Relaxed structures: Nb2Pt9Au

One point defect at a time was put into Nb2Pt9Au: Au-on-Nb antisite; Pt vacancy (site 4 of 4); H interstitial. The perfect cell has 24 atoms. Its lattice was held, and the atoms relaxed.

A neutral Au-on-Nb antisite in Nb2Pt9Au (P4/mmm), 24-atom cell, relaxed in r2SCAN:
{"group": "I4mm", "cell": {"a": 5.631, "c": 23.809}, "sites": [["Au", "2a", 0, 0, 0.5006], ["Au", "2a", 0, 0, 0.833], ["Au", "2a", 0, 0, 0.9995], ["Nb", "2a", 0, 0, 0.1668], ["Nb", "2a", 0, 0, 0.3383], ["Nb", "2a", 0, 0, 0.6634], ["Pt", "4b", 0, 0.5, 0.0009], ["Pt", "4b", 0, 0.5, 0.1678], ["Pt", "4b", 0, 0.5, 0.3309], ["Pt", "8c", 0.2458, 0.2458, 0.4144], ["Pt", "8c", 0.2467, 0.2467, 0.2481], ["Pt", "8c", 0.25, 0.25, 0.0874]]}

A neutral Au-on-Nb antisite in Nb2Pt9Au (P4/mmm), 24-atom cell, relaxed in PBEsol:
{"group": "I4mm", "cell": {"a": 5.597, "c": 23.67}, "sites": [["Au", "2a", 0, 0, 0.5005], ["Au", "2a", 0, 0, 0.8332], ["Au", "2a", 0, 0, 0.9996], ["Nb", "2a", 0, 0, 0.1667], ["Nb", "2a", 0, 0, 0.3375], ["Nb", "2a", 0, 0, 0.6637], ["Pt", "4b", 0, 0.5, 0.0007], ["Pt", "4b", 0, 0.5, 0.1677], ["Pt", "4b", 0, 0.5, 0.3313], ["Pt", "8c", 0.2461, 0.2461, 0.4147], ["Pt", "8c", 0.2469, 0.2469, 0.2483], ["Pt", "8c", 0.2499, 0.2499, 0.587]]}

A neutral Pt vacancy (site 4 of 4) in Nb2Pt9Au (P4/mmm), 24-atom cell, relaxed in r2SCAN:
23
Lattice="3.982 3.982 0 3.982 -3.982 0 0 3.982 -11.9046" pbc="T T T"
Pt 2.068 5.973 -11.882
Pt 5.896 5.973 -11.882
Au 3.982 0.122 -11.814
Au 3.982 3.86 -11.814
Pt 1.991 3.982 -9.829
Pt 5.973 3.982 -9.829
Pt 3.982 5.973 -9.816
Nb 3.982 0.04 -8.066
Nb 3.982 3.942 -8.066
Pt 2.074 1.991 -7.916
Pt 5.89 1.991 -7.916
Pt 3.982 1.991 -5.962
Pt 1.991 3.982 -5.967
Pt 5.973 3.982 -5.967
Pt 3.982 5.973 -6.028
Pt 1.978 1.991 -4.025
Pt 5.986 1.991 -4.025
Nb 3.982 0.003 -3.875
Nb 3.982 3.979 -3.875
Pt 3.982 -1.991 -2.07
Pt 1.991 0 -2.063
Pt 5.973 0 -2.063
Pt 3.982 1.991 -2.089

A neutral Pt vacancy (site 4 of 4) in Nb2Pt9Au (P4/mmm), 24-atom cell, relaxed in PBEsol:
23
Lattice="3.9573 3.9573 0 3.9573 -3.9573 0 0 3.9573 -11.835" pbc="T T T"
Au 3.957 0.11 -11.752
Au 3.957 3.847 -11.752
Pt 2.047 5.936 -11.812
Pt 5.868 5.936 -11.812
Pt 1.979 3.957 -9.78
Pt 5.936 3.957 -9.78
Pt 3.957 5.936 -9.769
Nb 3.957 0.042 -8.016
Nb 3.957 3.915 -8.016
Pt 2.043 1.979 -7.874
Pt 5.871 1.979 -7.874
Pt 3.957 5.936 -5.981
Pt 3.957 1.979 -5.935
Pt 1.979 3.957 -5.932
Pt 5.936 3.957 -5.932
Pt 1.97 1.979 -3.994
Pt 5.944 1.979 -3.994
Nb 3.957 0.002 -3.86
Nb 3.957 3.955 -3.86
Pt 3.957 1.979 -2.066
Pt 3.957 -1.979 -2.049
Pt 1.979 0 -2.042
Pt 5.936 0 -2.042

A neutral H interstitial in Nb2Pt9Au (P4/mmm), 24-atom cell, relaxed in r2SCAN:
{"group": "I4mm", "cell": {"a": 5.631, "c": 23.809}, "sites": [["Au", "4b", 0, 0.5, 0.0007], ["H", "2a", 0, 0, 0.0662], ["Nb", "4b", 0, 0.5, 0.1653], ["Nb", "4b", 0, 0.5, 0.3377], ["Pt", "2a", 0, 0, 0.171], ["Pt", "2a", 0, 0, 0.3316], ["Pt", "2a", 0, 0, 0.5006], ["Pt", "2a", 0, 0, 0.6699], ["Pt", "2a", 0, 0, 0.832], ["Pt", "2a", 0, 0, 0.9961], ["Pt", "8c", 0.2473, 0.2473, 0.5891], ["Pt", "8c", 0.2488, 0.2488, 0.4124], ["Pt", "8c", 0.2496, 0.2496, 0.7509]]}

A neutral H interstitial in Nb2Pt9Au (P4/mmm), 24-atom cell, relaxed in PBEsol:
{"group": "I4mm", "cell": {"a": 5.597, "c": 23.67}, "sites": [["Au", "4b", 0, 0.5, 0.0006], ["H", "2a", 0, 0, 0.0683], ["Nb", "4b", 0, 0.5, 0.1654], ["Nb", "4b", 0, 0.5, 0.3373], ["Pt", "2a", 0, 0, 0.1706], ["Pt", "2a", 0, 0, 0.3319], ["Pt", "2a", 0, 0, 0.5004], ["Pt", "2a", 0, 0, 0.6697], ["Pt", "2a", 0, 0, 0.8322], ["Pt", "2a", 0, 0, 0.9963], ["Pt", "8c", 0.2472, 0.2472, 0.5885], ["Pt", "8c", 0.2489, 0.2489, 0.4128], ["Pt", "8c", 0.2497, 0.2497, 0.7508]]}
